Relaxed structures: Ba8Sn3GeP8

Biaxial strain was applied to Ba8Sn3GeP8 in the (001) plane. Positive strain is tensile. Indices refer to the conventional cell of the ordered crystal (P1). The atoms and the rest of the lattice relaxed, so that the only stress is the imposed one.

Ba8Sn3GeP8 (P1), relaxed in PBEsol (VASP):
20
Lattice="-8.6205 -0.0052 0.0009 0.0839 -0.018 -9.5111 1.9755 -7.3114 -0.0008" pbc="T T T"
Ge -5.471 -0.176 -9.104
P -5.762 -2.395 -8.51
P -1.508 -1.193 -8.433
Ba -6.975 -5.403 -8.208
Ba -2.752 -4.388 -8.024
Ba -3.746 -0.646 -6.324
Ba -8.009 -1.761 -6.059
P -4.835 -6.176 -5.795
P -0.528 -4.848 -5.843
Sn -4.6 -3.76 -5.246
Sn -1.943 -3.582 -4.234
P -6.054 -2.511 -3.656
P -1.771 -1.156 -3.689
Ba 1.438 -5.569 -3.445
Ba -2.882 -6.716 -3.254
Ba -3.853 -3.024 -1.508
Ba 0.437 -1.862 -1.274
P -0.799 -4.799 -1.082
P -4.937 -6.176 -0.944
Sn -1.061 -7.207 -0.479

Ba8Sn3GeP8 (P1), -0.8% biaxial strain in the (001) plane, relaxed in r2SCAN (VASP):
20
Lattice="-8.6935 -0.0078 0.0046 0.0887 -0.0108 -9.7764 1.9901 -7.3471 0.0039" pbc="T T T"
Ge -5.504 -0.187 -9.409
P -5.818 -2.379 -8.793
P -1.529 -1.181 -8.67
Ba -7.015 -5.421 -8.421
Ba -2.79 -4.385 -8.224
Ba -3.791 -0.632 -6.523
Ba -8.06 -1.759 -6.228
P -0.545 -4.85 -6.004
P -4.89 -6.186 -5.898
Sn -4.641 -3.788 -5.34
Sn -1.976 -3.579 -4.422
P -1.76 -1.18 -3.853
P -6.093 -2.54 -3.754
Ba 1.424 -5.6 -3.533
Ba -2.887 -6.759 -3.31
Ba -3.858 -3.051 -1.573
Ba 0.422 -1.881 -1.311
P -4.967 -6.222 -0.951
P -0.783 -4.847 -1.038
Sn -1.086 -7.23 -0.424

Ba8Sn3GeP8 (P1), -0.8% biaxial strain in the (001) plane, relaxed in PBEsol (VASP):
20
Lattice="-8.5512 -0.0056 0.0022 0.0846 -0.0172 -9.5665 1.9593 -7.2527 -0.0006" pbc="T T T"
Ge -5.43 -0.174 -9.159
P -5.717 -2.386 -8.561
P -1.488 -1.192 -8.48
Ba -6.915 -5.36 -8.25
Ba -2.733 -4.338 -8.069
Ba -3.72 -0.628 -6.363
Ba -7.942 -1.751 -6.097
P -0.516 -4.816 -5.877
P -4.793 -6.134 -5.829
Sn -4.565 -3.728 -5.271
Sn -1.923 -3.554 -4.263
P -6.014 -2.485 -3.674
P -1.757 -1.137 -3.712
Ba 1.428 -5.523 -3.46
Ba -2.853 -6.672 -3.269
Ba -3.819 -3.011 -1.52
Ba 0.431 -1.845 -1.284
P -0.792 -4.752 -1.087
P -4.905 -6.119 -0.95
Sn -1.051 -7.15 -0.475

Ba8Sn3GeP8 (P1), -1.6% biaxial strain in the (001) plane, relaxed in r2SCAN (VASP):
20
Lattice="-8.6234 -0.0077 0.0058 0.0895 -0.0096 -9.8336 1.974 -7.2879 0.0043" pbc="T T T"
Ge -5.464 -0.183 -9.467
P -5.772 -2.368 -8.846
P -1.508 -1.177 -8.716
Ba -6.953 -5.376 -8.465
Ba -2.771 -4.334 -8.27
Ba -3.764 -0.613 -6.564
Ba -7.992 -1.748 -6.267
P -0.531 -4.816 -6.041
P -4.847 -6.143 -5.933
Sn -4.607 -3.753 -5.367
Sn -1.955 -3.553 -4.451
P -1.747 -1.162 -3.875
P -6.053 -2.514 -3.77
Ba 1.414 -5.553 -3.548
Ba -2.856 -6.716 -3.324
Ba -3.823 -3.039 -1.585
Ba 0.415 -1.864 -1.321
P -4.935 -6.164 -0.959
P -0.776 -4.801 -1.044
Sn -1.073 -7.174 -0.419

Ba8Sn3GeP8 (P1), -1.6% biaxial strain in the (001) plane, relaxed in PBEsol (VASP):
20
Lattice="-8.4823 -0.0056 0.0033 0.0853 -0.0162 -9.623 1.9435 -7.1942 -0.0002" pbc="T T T"
Ge -5.389 -0.17 -9.214
P -5.672 -2.376 -8.613
P -1.466 -1.189 -8.527
Ba -6.856 -5.317 -8.294
Ba -2.714 -4.29 -8.115
Ba -3.692 -0.61 -6.404
Ba -7.875 -1.741 -6.136
P -4.751 -6.092 -5.862
P -0.503 -4.784 -5.911
Sn -4.532 -3.694 -5.299
Sn -1.904 -3.526 -4.292
P -5.974 -2.459 -3.694
P -1.744 -1.12 -3.735
Ba 1.418 -5.477 -3.474
Ba -2.824 -6.627 -3.282
Ba -3.785 -2.997 -1.533
Ba 0.425 -1.828 -1.295
P -0.784 -4.707 -1.091
P -4.873 -6.062 -0.956
Sn -1.039 -7.094 -0.472

Ba8Sn3GeP8 (P1), -2.4% biaxial strain in the (001) plane, relaxed in r2SCAN (VASP):
20
Lattice="-8.5533 -0.0076 0.0072 0.0904 -0.0078 -9.893 1.958 -7.2286 0.0053" pbc="T T T"
Ge -5.422 -0.179 -9.526
P -5.727 -2.356 -8.9
P -1.485 -1.173 -8.764
Ba -6.891 -5.332 -8.51
Ba -2.752 -4.285 -8.318
Ba -3.737 -0.595 -6.606
Ba -7.924 -1.737 -6.307
P -0.517 -4.783 -6.078
P -4.805 -6.099 -5.968
Sn -4.576 -3.717 -5.396
Sn -1.936 -3.526 -4.483
P -1.732 -1.145 -3.899
P -6.013 -2.487 -3.788
Ba 1.403 -5.506 -3.563
Ba -2.825 -6.67 -3.338
Ba -3.787 -3.024 -1.599
Ba 0.408 -1.846 -1.332
P -4.903 -6.107 -0.965
P -0.767 -4.756 -1.049
Sn -1.061 -7.119 -0.414

Ba8Sn3GeP8 (P1), -2.4% biaxial strain in the (001) plane, relaxed in PBEsol (VASP):
20
Lattice="-8.4133 -0.0055 0.0056 0.0873 -0.012 -9.6843 1.9277 -7.1357 0.0024" pbc="T T T"
Ge -5.348 -0.164 -9.276
P -5.627 -2.361 -8.672
P -1.443 -1.184 -8.58
Ba -6.793 -5.273 -8.336
Ba -2.694 -4.24 -8.163
Ba -3.664 -0.594 -6.448
Ba -7.807 -1.73 -6.177
P -4.709 -6.049 -5.893
P -0.488 -4.749 -5.947
Sn -4.5 -3.658 -5.328
Sn -1.884 -3.498 -4.323
P -1.729 -1.102 -3.761
P -5.936 -2.431 -3.713
Ba 1.407 -5.429 -3.489
Ba -2.794 -6.58 -3.294
Ba -3.75 -2.98 -1.546
Ba 0.418 -1.809 -1.308
P -0.774 -4.661 -1.091
P -4.841 -6.003 -0.957
Sn -1.028 -7.037 -0.463

Ba8Sn3GeP8 (P1), -2.4% biaxial strain in the (001) plane, other dimensions held, relaxed in r2SCAN (VASP):
20
Lattice="-8.5533 -0.0077 0.0031 0.0858 -0.0122 -9.7204 1.958 -7.2286 0.0029" pbc="T T T"
Ge -5.426 -0.181 -9.352
P -5.73 -2.362 -8.734
P -1.494 -1.184 -8.615
Ba -6.904 -5.334 -8.364
Ba -2.755 -4.305 -8.183
Ba -3.743 -0.611 -6.479
Ba -7.933 -1.74 -6.207
P -0.522 -4.794 -5.968
P -4.806 -6.103 -5.882
Sn -4.574 -3.72 -5.318
Sn -1.937 -3.528 -4.388
P -1.739 -1.144 -3.817
P -6.011 -2.48 -3.73
Ba 1.416 -5.508 -3.493
Ba -2.827 -6.659 -3.3
Ba -3.791 -3.013 -1.559
Ba 0.415 -1.845 -1.318
P -0.772 -4.752 -1.05
P -4.903 -6.104 -0.957
Sn -1.06 -7.118 -0.428

Ba8Sn3GeP8 (P1), -2.4% biaxial strain in the (001) plane, other dimensions held, relaxed in PBEsol (VASP):
20
Lattice="-8.4133 -0.0055 0.001 0.082 -0.0178 -9.5121 1.9277 -7.1357 -0.001" pbc="T T T"
Ge -5.351 -0.166 -9.1
P -5.629 -2.366 -8.501
P -1.455 -1.192 -8.431
Ba -6.809 -5.275 -8.197
Ba -2.696 -4.258 -8.031
Ba -3.667 -0.606 -6.321
Ba -7.819 -1.732 -6.074
P -4.71 -6.052 -5.815
P -0.494 -4.758 -5.84
Sn -4.493 -3.661 -5.249
Sn -1.88 -3.505 -4.218
P -5.934 -2.43 -3.653
P -1.739 -1.102 -3.672
Ba 1.421 -5.433 -3.426
Ba -2.802 -6.576 -3.261
Ba -3.759 -2.972 -1.504
Ba 0.428 -1.808 -1.287
P -0.783 -4.657 -1.103
P -4.84 -6.002 -0.952
Sn -1.026 -7.038 -0.485
